Trigonal Pt5Se6Te4 from first principles

The starting structure is that of PtSe2 (P-3m1), with 2/5 of the Se replaced by Te in one ordered arrangement.

How was it computed?
Our DFT code relaxed the cell in r2SCAN+D3(BJ), with our DFT code's soft PAW datasets, plane waves to 500 eV, Gaussian smearing of 0.1 eV. That geometry also served for the hybrid HSE06+D3(BJ) (our DFT code) and SOGGA (VASP). A copy was also relaxed with rVV10 (our DFT code).

Computing times, on virtual CPUs of a shared Intel Xeon server
Method | k-points | One run
r2SCAN+D3(BJ) (our DFT code) | 9×9×1 | 88 s on 1 CPU
r2SCAN+D3(BJ) (VASP) | 9×9×1 | not given
rVV10 (our DFT code) | 9×9×1 | 59 s on 1 CPU
SOGGA (VASP) | 9×9×1 | not given
HSE06+D3(BJ) (our DFT code) | 9×9×1 | 79 s on 8 CPUs
One run is the wall time to compute the 15-atom cell from scratch, at fixed geometry with those k-points, plus any analysis of its bands, orbitals and charges, which differs between methods.

HSE06+D3(BJ) tends to make a metal's bands too wide and its moments too large, so a GGA is often nearer to measurement. SOGGA is a GGA for solids, which keeps the gradient expansion to second order. The density of states is a broadened average over interpolated bands, and can be 20% or more from the value at the Fermi level itself. The k-mesh alone can make changes of about 3% in the density of states, so its trend here is hardly resolved.

Where are the atoms?
Trigonal, P-3m1 (No. 164), with a = 3.870 Å, c = 25.643 Å
Se 2d (1/3, 2/3, 0.1595), 2d (2/3, 1/3, 0.2504), 2d (1/3, 2/3, 0.3462)
Te 2d (2/3, 1/3, 0.0551), 2d (2/3, 1/3, 0.4439)
Pt 2c (0, 0, 0.2985), 2c (0, 0, 0.1095), 1b (0, 0, 1/2)

What does the calculation predict?
Property | Method and value
Formation energy (eV/atom) | r2SCAN+D3(BJ) gives −0.405, rVV10 gives −0.327
Volume per atom (Å³) | r2SCAN+D3(BJ) gives 22.18, rVV10 gives 23.52
Bulk modulus (GPa) | rVV10 gives 57
Density of states within 0.4 eV of E_F (states/eV per atom) | r2SCAN+D3(BJ) gives 0.33, HSE06+D3(BJ) gives 0.27, rVV10 gives 0.39, SOGGA gives 0.38
Shear modulus (GPa) | rVV10 gives 31
Highest phonon at Γ (cm⁻¹) | rVV10 gives 195

It has no band gap in r2SCAN+D3(BJ), and the states at the Fermi level are mainly Se p and Pt d. It has none in HSE06+D3(BJ) either.

What is known of its stability?
At 0 K, rVV10 finds no imaginary vibration at the zone centre.